Relaxed structures: SrPbCrNbO6

Biaxial strain was applied to SrPbCrNbO6 in the (001) plane. Positive strain is tensile. The atoms and the rest of the lattice relaxed, so that the only stress is the imposed one.

SrPbCrNbO6 (F-43m), -0.75% biaxial strain in the (001) plane, spin-polarized, relaxed in PBE (Quantum ESPRESSO):
{"group": "I-4m2", "cell": {"a": 5.59, "c": 8.007}, "sites": [["Cr", "2a", 0, 0, 0], ["Nb", "2b", 0, 0, 0.5], ["O", "4e", 0, 0, 0.2494], ["O", "8g", 0.249, 0.249, 0], ["Pb", "2d", 0, 0.5, 0.75], ["Sr", "2c", 0, 0.5, 0.25]]}

SrPbCrNbO6 (F-43m), -1.5% biaxial strain in the (001) plane, spin-polarized, relaxed in PBE (Quantum ESPRESSO):
{"group": "I-4m2", "cell": {"a": 5.548, "c": 8.051}, "sites": [["Cr", "2a", 0, 0, 0], ["Nb", "2b", 0, 0, 0.5], ["O", "4e", 0, 0, 0.2494], ["O", "8g", 0.2486, 0.2486, 0], ["Pb", "2d", 0, 0.5, 0.75], ["Sr", "2c", 0, 0.5, 0.25]]}

SrPbCrNbO6 (F-43m), -2.25% biaxial strain in the (001) plane, spin-polarized, relaxed in PBE (Quantum ESPRESSO):
{"group": "I-4m2", "cell": {"a": 5.505, "c": 8.098}, "sites": [["Cr", "2a", 0, 0, 0], ["Nb", "2b", 0, 0, 0.5], ["O", "4e", 0, 0, 0.2495], ["O", "8g", 0.2482, 0.2482, 0], ["Pb", "2d", 0, 0.5, 0.75], ["Sr", "2c", 0, 0.5, 0.25]]}

SrPbCrNbO6 (F-43m), -2.25% biaxial strain in the (001) plane, other dimensions held, spin-polarized, relaxed in PBE (Quantum ESPRESSO):
{"group": "I-4m2", "cell": {"a": 5.505, "c": 7.965}, "sites": [["Cr", "2a", 0, 0, 0], ["Nb", "2b", 0, 0, 0.5], ["O", "4e", 0, 0, 0.2487], ["O", "8g", 0.2481, 0.2481, 0], ["Pb", "2d", 0, 0.5, 0.75], ["Sr", "2c", 0, 0.5, 0.25]]}
